Computed properties of GdMnRuPb2 (I-4m2)

GdMnRuPb2 was derived from YMnRuGe2 (I-4m2) by replacing Y by Gd, then replacing Ge by Pb.

VASP relaxed the cell in PBEsol, with PBE PAW potentials (Mn_pv, Ru_pv, Gd, Pb_d), a 500 eV cutoff, Gaussian smearing of 0.1 eV. That geometry also served for r2SCAN (VASP). A copy was also relaxed with the machine-learned potential PET-OMat-S.

Computing times, on virtual CPUs of a shared Intel Xeon server
Method | k-points | One run
PBEsol (VASP) | 10×10×10 | not given
r2SCAN (VASP) | 10×10×10 | not given
PET-OMat-S | n/a | under 1 s on 1 CPU
PBEsol+DMFT (w2dynamics) | 10×10×10 | 11 min on 8 CPUs
One run is the wall time to compute the 5-atom cell from scratch, at fixed geometry with those k-points, plus any analysis of its bands, orbitals and charges, which differs between methods. DMFT's k-points and times are for primitive cells, which can have fewer atoms, and one run covers its bands and all the iterations of its loop.

A machine-learned potential finds that this structure, once disturbed, distorts and gains at least 60 meV per atom. The formation energy's elemental references include antiferromagnetic fcc Mn. PBEsol: Without U the 4f levels lie too near the Fermi level. r2SCAN: Without U the 4f levels lie too near the Fermi level. The density of states is a broadened average over interpolated bands, and can be 20% or more from the value at the Fermi level itself. Bulk GdMnRuPb2 was computed with one antiparallel order, which can lower its symmetry. At its relaxed geometry under PBEsol, the parallel order ends about 30 meV per magnetic atom higher, and no other order was tried.

Tetragonal, I-4m2 (No. 119), with a = 4.165 Å, c = 12.590 Å
Mn 2c (0, 1/2, 1/4)
Pb 4e (0, 0, 0.3822)
Gd 2a (0, 0, 0)
Ru 2d (1/2, 0, 1/4)

Formation energy (eV/atom): PBEsol gives 0.123, PET-OMat-S gives 0.125
Spin moment per atom (μB): PBEsol gives 0.76, r2SCAN gives 0.76
Volume per atom (Å³): PBEsol gives 21.84, PET-OMat-S gives 23.00
Density of states at E_F (states/eV per atom): PBEsol gives 0.84, r2SCAN gives 0.40

It has no band gap in PBEsol. Dynamical mean-field theory (PBEsol+DMFT in w2dynamics; U = 6 eV and J = 0.76 eV on Mn d; U = 4.7 eV and J = 0.62 eV on Ru d; no 4f states) describes the paramagnet at 600 K. Such results depend on U and J. The paramagnet is a bad metal, in which d electrons of Mn scatter too strongly to form quasiparticles, so it has no mass enhancement. It has unscreened d moments of up to 3.5 μB.

At 0 K, PET-OMat-S finds a vibration that is very soft or unstable. In PBEsol it is unstable against its elements.